Orthorhombic Hf2TiIr2PdZnIn2 from first principles

Hf2TiIr2PdZnIn2 was derived from Zr3Ir2PdZnIn2 (Amm2) by replacing Zr by Ti, then replacing 66.7% of the Ti by Hf in an ordered pattern.

r2SCAN: meta-GGA DFT (VASP), gave the structure
PBEsol: plane-wave DFT (GPAW), relaxed for itself
PET-MAD-S 1.6: machine-learned potential, relaxed for itself

Computing times, on virtual CPUs of a shared Intel Xeon server
Method | k-points | One run
r2SCAN (VASP) | 11×5×5 | not given
PBEsol (GPAW) | 11×5×5 | 2.7 min on 8 CPUs
PET-MAD-S 1.6 | n/a | under 1 s on 1 CPU
One run is the wall time to compute the 9-atom cell from scratch, at fixed geometry with those k-points, plus any analysis of its bands, orbitals and charges, which differs between methods.

Optical values are for the mean permittivity over polarisations, from direct transitions, broadened by 0.1 eV or more, and lack excitons, local fields and phonons. They have a k-mesh of their own (16×8×8), which can leave them a few per cent off. Free electrons have Gaussian fillings of 0.2 eV here, and an assumed damping of 0.1 eV. In tests on known metals, the reflectance of orange or red light was typically 5 points off, but up to 30 in coloured ones such as copper and gold. In tests on known crystals, the index and extinction at 193 nm were typically 0.1 off, and at times 0.6.

The crystal is orthorhombic (Amm2). Its primitive cell in fractional coordinates:
a, b, c = 3.17, 7.529, 7.529 Å; α, β, γ = 119.04°, 90°, 90°
Zn 0.5 0.2895 0.2895
Ti 0 0.9996 0.9996
Hf 0 0.569 0.1844
Hf 0 0.1844 0.569
Pd 0 0.551 0.551
In 0.5 0.8564 0.5948
In 0.5 0.5948 0.8564
Ir 0.5 0.25 0.9195
Ir 0.5 0.9195 0.25

Property | Method and value
Formation energy (eV/atom) | r2SCAN gives −0.694, PBEsol gives −0.618, PET-MAD-S 1.6 gives −0.670
Volume per atom (Å³) | r2SCAN gives 17.45, PBEsol gives 17.10, PET-MAD-S 1.6 gives 17.43
Reflectance at 589 nm (%) | r2SCAN gives 55.2, PBEsol gives 53.4
Refractive index at 589 nm | r2SCAN gives 3.56, PBEsol gives 3.41
Extinction coefficient at 193 nm | r2SCAN gives 2.21, PBEsol gives 2.18
Bulk modulus (GPa) | PET-MAD-S 1.6 gives 145

It has no band gap in r2SCAN.

At 0 K, PET-MAD-S 1.6 finds no imaginary vibration in a supercell of 36 atoms. Its r2SCAN energy of mixing from Ti3Ir2PdZnIn2 and Hf3Ir2PdZnIn2 in the Amm2 structure is +8 meV/atom.